Relaxed structures: Al2AsSb

One point defect at a time was put into Al2AsSb: As vacancy; Al-on-As antisite; Sb vacancy. The perfect cell has 32 atoms. Its lattice was held, and the atoms relaxed.

A neutral As vacancy in Al2AsSb (P-4m2), 32-atom cell, spin-polarized, relaxed in PBEsol (GPAW):
{"group": "I222", "cell": {"a": 11.838, "b": 11.838, "c": 11.838}, "sites": [["Al", "8k", 0.1168, 0.3667, 0.625], ["Al", "8k", 0.1237, 0.1228, 0.3783], ["Al", "8k", 0.124, 0.3677, 0.1128], ["Al", "8k", 0.1361, 0.0951, 0.9159], ["As", "2b", 0, 0.5, 0.5], ["As", "2c", 0, 0, 0.5], ["As", "2d", 0, 0.5, 0], ["As", "8k", 0.242, 0.2512, 0.5006], ["Sb", "8k", 0.0067, 0.2281, 0.7714], ["Sb", "8k", 0.2424, 0.4991, 0.2501]]}

A neutral Al-on-As antisite in Al2AsSb (P-4m2), 32-atom cell, relaxed in PBEsol (GPAW):
{"group": "I-42m", "cell": {"a": 11.838, "c": 11.838}, "sites": [["Al", "2a", 0, 0, 0], ["Al", "8i", 0.1201, 0.1201, 0.6211], ["Al", "8i", 0.136, 0.136, 0.1044], ["Al", "16j", 0.1224, 0.3734, 0.3834], ["As", "2b", 0, 0, 0.5], ["As", "4c", 0, 0.5, 0], ["As", "8i", 0.2392, 0.2392, 0.4973], ["Sb", "16j", 0.0015, 0.2486, 0.244]]}

A neutral Sb vacancy in Al2AsSb (P-4m2), 32-atom cell, relaxed in PBEsol (GPAW):
{"group": "I-42m", "cell": {"a": 11.838, "c": 11.838}, "sites": [["Al", "8i", 0.0862, 0.0862, 0.6412], ["Al", "8i", 0.1355, 0.1355, 0.1253], ["Al", "16j", 0.1243, 0.3685, 0.3648], ["As", "16j", 0.0007, 0.2475, 0.2438], ["Sb", "2a", 0, 0, 0], ["Sb", "4c", 0, 0.5, 0], ["Sb", "8i", 0.2255, 0.2255, 0.5065]]}
